Relaxed structures: Hf3PtSe8

In Hf3PtSe8, every Se atom was replaced by S or Te. Each began in the structure of Hf3PtSe8, and the atoms and the lattice relaxed within its symmetry.

Hf3PtTe8 (P-3m1), relaxed in rev-vdW-DF2 (VASP):
{"group": "P-3m1", "cell": {"a": 3.964, "c": 25.476}, "sites": [["Hf", "1b", 0, 0, 0.5], ["Hf", "2c", 0, 0, 0.2395], ["Pt", "1a", 0, 0, 0], ["Te", "2d", "1/3", "2/3", 0.0554], ["Te", "2d", "1/3", "2/3", 0.3084], ["Te", "2d", "1/3", "2/3", 0.5692], ["Te", "2d", "1/3", "2/3", 0.8301]]}

Hf3PtS8 (P-3m1), held on the lattice of Hf3PtSe8, relaxed in r2SCAN+D3(BJ) (VASP):
{"group": "P-3m1", "cell": {"a": 3.732, "c": 24.088}, "sites": [["Hf", "1b", 0, 0, 0.5], ["Hf", "2c", 0, 0, 0.2402], ["Pt", "1a", 0, 0, 0], ["S", "2d", "1/3", "2/3", 0.0473], ["S", "2d", "1/3", "2/3", 0.2979], ["S", "2d", "1/3", "2/3", 0.5577], ["S", "2d", "1/3", "2/3", 0.8175]]}

Hf3PtS8 (P-3m1), held on the lattice of Hf3PtSe8, relaxed in rev-vdW-DF2 (VASP):
{"group": "P-3m1", "cell": {"a": 3.735, "c": 23.888}, "sites": [["Hf", "1b", 0, 0, 0.5], ["Hf", "2c", 0, 0, 0.2412], ["Pt", "1a", 0, 0, 0], ["S", "2d", "1/3", "2/3", 0.0482], ["S", "2d", "1/3", "2/3", 0.3], ["S", "2d", "1/3", "2/3", 0.5588], ["S", "2d", "1/3", "2/3", 0.8176]]}
